Relaxed structures: C12H4I4O2S4

In C12H4I4O2S4, every O atom was replaced by Se or Te. Each began in the structure of C12H4I4O2S4, and the atoms and the lattice relaxed within its symmetry.

C12H4I4O2S4 (P-1), relaxed in vdW-DF2 (VASP):
{"group": "P-1", "cell": {"a": 7.104, "b": 7.831, "c": 9.988, "alpha": 109.74, "beta": 108.94, "gamma": 96.48}, "sites": [["C", "2i", 0.0114, 0.065, 0.8429], ["C", "2i", 0.0182, 0.9987, 0.4356], ["C", "2i", 0.0776, 0.5148, 0.3879], ["C", "2i", 0.1229, 0.5784, 0.6615], ["C", "2i", 0.1807, 0.0421, 0.2481], ["C", "2i", 0.2129, 0.6074, 0.5542], ["H", "2i", 0.0749, 0.1241, 0.9676], ["H", "2i", 0.2965, 0.0869, 0.2104], ["I", "2i", 0.2237, 0.5395, 0.2364], ["I", "2i", 0.3329, 0.7066, 0.9005], ["O", "2i", 0.3903, 0.7086, 0.6013], ["S", "2i", 0.1687, 0.1233, 0.7536], ["S", "2i", 0.255, 0.1136, 0.4479]]}

C12H4I4O2S4 (P-1), relaxed in LDA (SIESTA):
{"group": "P-1", "cell": {"a": 6.6, "b": 7.005, "c": 9.502, "alpha": 110.36, "beta": 108.13, "gamma": 93.9}, "sites": [["C", "2i", 0.0573, 0.1894, 0.2361], ["C", "2i", 0.1732, 0.2092, 0.1434], ["C", "2i", 0.3028, 0.8621, 0.3876], ["C", "2i", 0.3326, 0.9403, 0.5586], ["C", "2i", 0.4142, 0.4299, 0.4308], ["C", "2i", 0.465, 0.9113, 0.3339], ["H", "2i", 0.1101, 0.145, 0.0088], ["H", "2i", 0.1131, 0.8967, 0.8032], ["I", "2i", 0.0021, 0.3153, 0.7668], ["I", "2i", 0.4324, 0.7917, 0.0911], ["O", "2i", 0.1971, 0.8805, 0.611], ["S", "2i", 0.1788, 0.3218, 0.4416], ["S", "2i", 0.4284, 0.365, 0.2416]]}

C12H4I4Se2S4 (P-1), relaxed in rVV10 (our DFT code):
{"group": "P-1", "cell": {"a": 7.422, "b": 8.433, "c": 8.913, "alpha": 66.4, "beta": 68.63, "gamma": 69.48}, "sites": [["C", "2i", 0.0381, 0.5594, 0.422], ["C", "2i", 0.1124, 0.8363, 0.1757], ["C", "2i", 0.2288, 0.6971, 0.1181], ["C", "2i", 0.3536, 0.619, 0.5909], ["C", "2i", 0.3921, 0.4304, 0.6661], ["C", "2i", 0.4706, 0.6845, 0.4234], ["H", "2i", 0.1085, 0.9757, 0.1017], ["H", "2i", 0.325, 0.7087, 0.9904], ["I", "2i", 0.2371, 0.3303, 0.9261], ["I", "2i", 0.4301, 0.967, 0.3101], ["S", "2i", 0.0392, 0.2103, 0.619], ["S", "2i", 0.212, 0.486, 0.2561], ["Se", "2i", 0.1373, 0.7763, 0.6982]]}

C12H4I4Se2S4 (P-1), relaxed in vdW-DF2 (VASP):
{"group": "P-1", "cell": {"a": 7.799, "b": 8.722, "c": 9.226, "alpha": 65.76, "beta": 67.72, "gamma": 69.94}, "sites": [["C", "2i", 0.0359, 0.5587, 0.4243], ["C", "2i", 0.1047, 0.8337, 0.18], ["C", "2i", 0.219, 0.7019, 0.1234], ["C", "2i", 0.3619, 0.6135, 0.5901], ["C", "2i", 0.3982, 0.4305, 0.6639], ["C", "2i", 0.4716, 0.6792, 0.4241], ["H", "2i", 0.0984, 0.9687, 0.1085], ["H", "2i", 0.3127, 0.716, 0.9994], ["I", "2i", 0.2473, 0.33, 0.9222], ["I", "2i", 0.4304, 0.9566, 0.3109], ["S", "2i", 0.0415, 0.2169, 0.6171], ["S", "2i", 0.208, 0.4933, 0.2592], ["Se", "2i", 0.1627, 0.7644, 0.7031]]}

C12H4I4Se2S4 (P-1), relaxed in r2SCAN+D3(BJ)-ATM (our DFT code):
{"group": "P-1", "cell": {"a": 7.475, "b": 8.408, "c": 8.914, "alpha": 66.7, "beta": 68.51, "gamma": 69.55}, "sites": [["C", "2i", 0.0379, 0.5595, 0.4226], ["C", "2i", 0.1106, 0.8348, 0.1809], ["C", "2i", 0.2254, 0.6965, 0.1221], ["C", "2i", 0.3522, 0.6196, 0.5895], ["C", "2i", 0.3916, 0.4317, 0.6648], ["C", "2i", 0.4698, 0.6838, 0.4231], ["H", "2i", 0.1066, 0.9734, 0.1088], ["H", "2i", 0.3205, 0.7085, 0.9951], ["I", "2i", 0.2377, 0.3344, 0.9203], ["I", "2i", 0.4299, 0.9622, 0.3111], ["S", "2i", 0.0372, 0.213, 0.6156], ["S", "2i", 0.2085, 0.4876, 0.2576], ["Se", "2i", 0.1391, 0.7745, 0.6948]]}

C12H4I4Se2S4 (P-1), relaxed in HSE06+D3(BJ) (our DFT code):
{"group": "P-1", "cell": {"a": 7.311, "b": 8.276, "c": 8.76, "alpha": 66.93, "beta": 69.07, "gamma": 69.69}, "sites": [["C", "2i", 0.0388, 0.5608, 0.4217], ["C", "2i", 0.1122, 0.8383, 0.1808], ["C", "2i", 0.2274, 0.6986, 0.1203], ["C", "2i", 0.3505, 0.6215, 0.5895], ["C", "2i", 0.3893, 0.4314, 0.6661], ["C", "2i", 0.4706, 0.6862, 0.4223], ["H", "2i", 0.1079, 0.9788, 0.1084], ["H", "2i", 0.3218, 0.7115, 0.9912], ["I", "2i", 0.2343, 0.3342, 0.9227], ["I", "2i", 0.4339, 0.9664, 0.3098], ["S", "2i", 0.0358, 0.2108, 0.614], ["S", "2i", 0.2097, 0.4881, 0.256], ["Se", "2i", 0.1305, 0.7785, 0.6921]]}

C12H4I4Se2S4 (P-1), relaxed in LDA (SIESTA):
{"group": "P-1", "cell": {"a": 7.014, "b": 8.116, "c": 8.579, "alpha": 67.56, "beta": 70.21, "gamma": 69.93}, "sites": [["C", "2i", 0.0411, 0.56, 0.4191], ["C", "2i", 0.122, 0.8375, 0.1706], ["C", "2i", 0.2417, 0.6885, 0.113], ["C", "2i", 0.3459, 0.6239, 0.5934], ["C", "2i", 0.3865, 0.4288, 0.6696], ["C", "2i", 0.4682, 0.6914, 0.4229], ["H", "2i", 0.121, 0.984, 0.0905], ["H", "2i", 0.3389, 0.6974, 0.9776], ["I", "2i", 0.2264, 0.3283, 0.9287], ["I", "2i", 0.4267, 0.977, 0.3115], ["S", "2i", 0.0367, 0.2035, 0.6224], ["S", "2i", 0.2166, 0.4759, 0.2544], ["Se", "2i", 0.114, 0.7861, 0.6966]]}

C12H4I4Te2S4 (P-1), relaxed in rVV10 (our DFT code):
{"group": "P-1", "cell": {"a": 7.792, "b": 8.134, "c": 9.523, "alpha": 109.37, "beta": 111.74, "gamma": 94.53}, "sites": [["C", "2i", 0.0103, 0.5678, 0.5702], ["C", "2i", 0.0286, 0.8696, 0.3759], ["C", "2i", 0.0455, 0.1962, 0.2009], ["C", "2i", 0.1433, 0.8181, 0.8623], ["C", "2i", 0.1528, 0.0958, 0.6533], ["C", "2i", 0.1829, 0.9632, 0.5307], ["H", "2i", 0.1209, 0.1198, 0.1362], ["H", "2i", 0.2452, 0.907, 0.9855], ["I", "2i", 0.077, 0.6858, 0.1802], ["I", "2i", 0.3894, 0.2587, 0.8814], ["S", "2i", 0.1839, 0.3531, 0.4002], ["S", "2i", 0.2343, 0.6778, 0.7377], ["Te", "2i", 0.4548, 0.8918, 0.5811]]}

C12H4I4Te2S4 (P-1), relaxed in vdW-DF2 (VASP):
{"group": "P-1", "cell": {"a": 8.019, "b": 8.46, "c": 9.824, "alpha": 110.27, "beta": 112.03, "gamma": 93.17}, "sites": [["C", "2i", 0.0107, 0.5662, 0.5686], ["C", "2i", 0.0264, 0.8736, 0.3767], ["C", "2i", 0.0406, 0.1974, 0.2053], ["C", "2i", 0.1427, 0.8159, 0.8532], ["C", "2i", 0.1509, 0.0938, 0.6477], ["C", "2i", 0.1791, 0.9648, 0.5258], ["H", "2i", 0.1119, 0.1197, 0.142], ["H", "2i", 0.2419, 0.9054, 0.9702], ["I", "2i", 0.0713, 0.6955, 0.1783], ["I", "2i", 0.3868, 0.2556, 0.87], ["S", "2i", 0.1779, 0.3541, 0.3981], ["S", "2i", 0.2303, 0.6741, 0.7309], ["Te", "2i", 0.4475, 0.8901, 0.5717]]}

C12H4I4Te2S4 (P-1), relaxed in r2SCAN+D3(BJ)-ATM (our DFT code):
{"group": "P-1", "cell": {"a": 7.792, "b": 8.173, "c": 9.594, "alpha": 109.28, "beta": 111.7, "gamma": 94.72}, "sites": [["C", "2i", 0.0105, 0.5673, 0.5692], ["C", "2i", 0.0266, 0.8721, 0.3756], ["C", "2i", 0.0449, 0.2013, 0.2049], ["C", "2i", 0.1429, 0.814, 0.8567], ["C", "2i", 0.1539, 0.0941, 0.6509], ["C", "2i", 0.1821, 0.9639, 0.5278], ["H", "2i", 0.1191, 0.1263, 0.1403], ["H", "2i", 0.2438, 0.9024, 0.978], ["I", "2i", 0.0708, 0.6937, 0.1817], ["I", "2i", 0.389, 0.2522, 0.8731], ["S", "2i", 0.1815, 0.3555, 0.401], ["S", "2i", 0.2325, 0.6773, 0.7331], ["Te", "2i", 0.4496, 0.8923, 0.5745]]}

C12H4I4Te2S4 (P-1), relaxed in HSE06+D3(BJ) (our DFT code):
{"group": "P-1", "cell": {"a": 7.653, "b": 8.053, "c": 9.432, "alpha": 109.28, "beta": 111.02, "gamma": 95.29}, "sites": [["C", "2i", 0.0103, 0.5678, 0.5698], ["C", "2i", 0.0288, 0.8696, 0.3753], ["C", "2i", 0.0465, 0.1988, 0.2008], ["C", "2i", 0.1429, 0.8162, 0.8614], ["C", "2i", 0.1537, 0.0955, 0.6534], ["C", "2i", 0.1834, 0.963, 0.5299], ["H", "2i", 0.1223, 0.1234, 0.1349], ["H", "2i", 0.2447, 0.9045, 0.9848], ["I", "2i", 0.0765, 0.6872, 0.1829], ["I", "2i", 0.3872, 0.2538, 0.8787], ["S", "2i", 0.1841, 0.3535, 0.4001], ["S", "2i", 0.2343, 0.6781, 0.7358], ["Te", "2i", 0.4536, 0.8933, 0.5777]]}
